Relaxed structures: Cd7HgS4Se4

One point defect at a time was put into Cd7HgS4Se4: S vacancy (site 2 of 4); Cd vacancy (site 3 of 7). The perfect cell has 32 atoms. Its lattice was held, and the atoms relaxed.

Cd7HgS4Se4 (P1), relaxed in r2SCAN:
32
Lattice="-7.8531 2.1284 0.0025 0 8.5137 0 -0.9425 -2.1284 -13.0031" pbc="T T T"
Cd -5.105 2.128 -12.399
Cd -5.105 6.385 -12.399
Cd -1.592 0 -11.851
Cd -1.592 4.257 -11.851
S -2.851 2.129 -11.202
S -2.851 6.386 -11.202
Se -7.079 2.128 -10.631
Se -7.079 6.385 -10.631
Cd -6.875 4.257 -9.077
Cd -6.875 8.513 -9.077
Hg -3.244 2.129 -8.666
Hg -3.244 6.385 -8.666
S -4.55 0 -7.998
S -4.55 4.257 -7.998
S -0.969 2.128 -7.424
S -0.969 6.385 -7.424
Cd -0.822 0 -6.019
Cd -0.822 4.257 -6.019
Cd -4.898 4.257 -5.476
Cd -4.898 8.514 -5.476
Se -6.309 2.129 -4.794
Se -6.309 6.386 -4.794
S -2.661 0 -4.256
S -2.661 4.257 -4.256
Cd -2.5 2.128 -2.846
Cd -2.5 6.385 -2.846
Cd -6.699 2.129 -2.17
Cd -6.699 6.386 -2.17
Se -0.234 2.129 -1.471
Se -0.234 6.386 -1.471
Se -4.354 2.128 -0.954
Se -4.354 6.385 -0.954

Cd7HgS4Se4 (P1), relaxed in PBEsol:
32
Lattice="-7.7854 2.1083 0.0003 0 8.4333 0 -0.938 -2.1083 -12.8907" pbc="T T T"
Cd -5.058 2.108 -12.292
Cd -5.058 6.324 -12.292
Cd -1.581 0.001 -11.747
Cd -1.581 4.217 -11.747
S -2.828 2.109 -11.101
S -2.828 6.325 -11.101
Se -7.019 2.108 -10.543
Se -7.019 6.324 -10.543
Cd -6.819 4.216 -8.998
Cd -6.819 8.433 -8.998
Hg -3.223 2.109 -8.589
Hg -3.223 6.325 -8.589
S -4.514 0 -7.93
S -4.514 4.217 -7.93
S -0.967 2.108 -7.363
S -0.967 6.325 -7.363
Cd -0.816 0 -5.969
Cd -0.816 4.216 -5.969
Cd -4.857 4.217 -5.431
Cd -4.857 8.434 -5.431
Se -6.258 2.109 -4.753
Se -6.258 6.325 -4.753
S -2.64 0 -4.223
S -2.64 4.216 -4.223
Cd -2.479 2.108 -2.828
Cd -2.479 6.325 -2.828
Cd -6.64 2.109 -2.151
Cd -6.64 6.326 -2.151
Se -0.235 2.109 -1.457
Se -0.235 6.326 -1.457
Se -4.314 2.108 -0.948
Se -4.314 6.324 -0.948

A neutral S vacancy (site 2 of 4) in Cd7HgS4Se4 (P1), 32-atom cell, relaxed in r2SCAN:
31
Lattice="-7.8531 2.1284 0.0025 0 8.5137 0 -0.9425 -2.1284 -13.0031" pbc="T T T"
Cd -5.093 2.146 -12.459
Cd -5.036 6.393 -12.269
Cd -1.672 -0.008 -11.842
Cd -1.719 4.304 -11.829
S -2.902 2.136 -11.178
S -2.83 6.42 -10.994
Se -7.094 2.254 -10.67
Se -7.155 6.382 -10.644
Cd -6.612 8.572 -9.37
Cd -6.748 4.329 -8.995
Hg -3.617 2.223 -8.608
Hg -1.951 6.736 -8.303
S -4.497 -0.057 -8.054
S -4.421 4.488 -8.017
S -1.023 2.099 -7.554
Cd -0.971 -0.101 -6.241
Cd -0.851 3.731 -5.72
Cd -4.995 4.191 -5.595
Cd -4.982 8.535 -5.586
Se -6.485 2.086 -4.893
Se -6.339 6.369 -4.77
S -2.727 -0.035 -4.353
S -2.79 4.199 -4.234
Cd -2.555 6.384 -2.878
Cd -2.567 2.038 -2.816
Cd -6.756 2.092 -2.219
Cd -6.741 6.394 -2.118
Se -0.271 2.106 -1.483
Se -0.313 6.381 -1.468
Se -4.423 2.083 -0.941
Se -4.374 6.449 -0.945

A neutral S vacancy (site 2 of 4) in Cd7HgS4Se4 (P1), 32-atom cell, relaxed in PBEsol:
31
Lattice="-7.7854 2.1083 0.0003 0 8.4333 0 -0.938 -2.1083 -12.8907" pbc="T T T"
Cd -5.054 2.122 -12.348
Cd -5.016 6.35 -12.142
Cd -1.652 -0.001 -11.749
Cd -1.695 4.261 -11.728
S -2.877 2.117 -11.081
S -2.806 6.362 -10.894
Se -7.038 2.259 -10.582
Se -7.105 6.343 -10.524
Cd -6.633 8.531 -9.229
Cd -6.68 4.297 -8.899
Hg -3.543 2.203 -8.542
Hg -2.007 6.737 -8.313
S -4.473 -0.054 -7.998
S -4.364 4.458 -7.953
S -1.019 2.077 -7.489
Cd -0.97 -0.146 -6.232
Cd -0.831 3.66 -5.635
Cd -4.947 4.132 -5.556
Cd -4.93 8.452 -5.542
Se -6.442 2.055 -4.866
Se -6.264 6.295 -4.718
S -2.693 -0.048 -4.327
S -2.772 4.148 -4.19
Cd -2.537 6.318 -2.855
Cd -2.539 2.001 -2.801
Cd -6.69 2.063 -2.216
Cd -6.671 6.328 -2.094
Se -0.263 2.077 -1.472
Se -0.31 6.316 -1.453
Se -4.38 2.061 -0.937
Se -4.328 6.399 -0.921

A neutral Cd vacancy (site 3 of 7) in Cd7HgS4Se4 (P1), 32-atom cell, relaxed in r2SCAN:
31
Lattice="-7.8531 2.1284 0.0025 0 8.5137 0 -0.9425 -2.1284 -13.0031" pbc="T T T"
Cd -5.095 2.132 -12.4
Cd -5.11 6.391 -12.408
Cd -1.588 0 -11.86
Cd -1.593 4.264 -11.818
S -2.853 2.124 -11.171
S -2.866 6.396 -11.177
Se -7.073 2.116 -10.626
Se -7.069 6.396 -10.614
Cd -6.851 4.25 -9.053
Cd -6.831 8.519 -9.004
Hg -3.307 2.004 -8.594
Hg -3.329 6.506 -8.603
S -4.521 4.25 -7.995
S -4.602 0.002 -7.814
S -0.961 2.118 -7.421
S -0.997 6.386 -7.437
Cd -0.809 -0.01 -5.963
Cd -0.795 4.258 -5.999
Cd -4.956 4.249 -5.459
Se -6.232 1.997 -4.866
Se -6.245 6.488 -4.87
S -2.694 0.008 -4.301
S -2.674 4.264 -4.25
Cd -2.489 2.077 -2.909
Cd -2.509 6.452 -2.899
Cd -6.68 2.113 -2.285
Cd -6.697 6.403 -2.292
Se -0.205 2.125 -1.497
Se -0.233 6.389 -1.462
Se -4.351 2.137 -0.977
Se -4.371 6.387 -0.971

A neutral Cd vacancy (site 3 of 7) in Cd7HgS4Se4 (P1), 32-atom cell, relaxed in PBEsol:
31
Lattice="-7.7854 2.1083 0.0003 0 8.4333 0 -0.938 -2.1083 -12.8907" pbc="T T T"
Cd -5.051 2.114 -12.295
Cd -5.068 6.33 -12.303
Cd -1.578 0 -11.762
Cd -1.584 4.224 -11.718
S -2.834 2.103 -11.066
S -2.848 6.336 -11.074
Se -7.015 2.093 -10.536
Se -7.012 6.338 -10.522
Cd -6.8 4.209 -8.97
Cd -6.766 8.439 -8.916
Hg -3.284 1.99 -8.514
Hg -3.306 6.443 -8.525
S -4.49 4.211 -7.917
S -4.567 0.003 -7.713
S -0.995 6.328 -7.371
S -0.961 2.096 -7.35
Cd -0.792 -0.011 -5.896
Cd -0.782 4.22 -5.94
Cd -4.933 4.208 -5.399
Se -6.159 1.94 -4.838
Se -6.171 6.468 -4.848
S -2.702 0.007 -4.288
S -2.656 4.223 -4.217
Cd -2.464 2.049 -2.895
Cd -2.485 6.398 -2.884
Cd -6.616 2.091 -2.279
Cd -6.64 6.342 -2.292
Se -0.202 2.102 -1.492
Se -0.234 6.329 -1.454
Se -4.309 2.116 -0.974
Se -4.335 6.327 -0.971
